Crystal record: Ni2Ga2N (P4/mmm)

Ni2Ga2N was modelled from Cr2Fe2N (P4/mmm; itself made from Mn4N by substitution) by replacing Cr by Ni, then replacing Fe by Ga.

The DFT code relaxed the cell in PBEsol, with the DFT code's soft PAW datasets, plane waves to 420 eV, Gaussian smearing of 0.1 eV. A copy was also relaxed with the machine-learned potential SevenNet-0 and r2SCAN.

Computing times, on virtual CPUs of a shared Intel Xeon (Granite Rapids) server
Method | k-points | One run
PBEsol | 11×11×11 | 45 s on 1 CPU
r2SCAN | 11×11×11 | 72 s on 1 CPU
SevenNet-0 | n/a | under 1 s on 1 CPU
One run is the wall time to compute the 5-atom cell from scratch, at fixed geometry with those k-points, plus any analysis of its bands, orbitals and charges, which differs between methods.

A machine-learned potential finds that this structure, once disturbed, distorts and gains at least 378 meV per atom. The density of states is a broadened average over interpolated bands, and can be 20% or more from the value at the Fermi level itself. The properties listed below are for a state with no moment on Ni.

The crystal is tetragonal (P4/mmm). Its primitive cell in POSCAR format:
Ni2Ga2N
1.0
2.8998 0 2.8998
2.8998 0 -2.8998
0 3.6173 0
N Ni Ga
1 2 2
Direct
0.5 0.5 0.5
0 0 0
0.5 0.5 0
0.5 0 0.5
0 0.5 0.5

At 0 K, PBEsol finds it unstable, with imaginary vibration at the zone centre (down to 247i cm⁻¹). In PBEsol it is unstable against its elements.

Property | PBEsol | SevenNet-0 | r2SCAN
Formation energy (eV/atom) | 0.283 | 0.050 | 0.360
Volume per atom (Å³) | 12.17 | 11.62 | 12.14
Density of states at E_F (states/eV per atom) | 0.55 | n/a | 0.49
Highest phonon at Γ (cm⁻¹) | 740 | 675 | n/a

It has no band gap in PBEsol.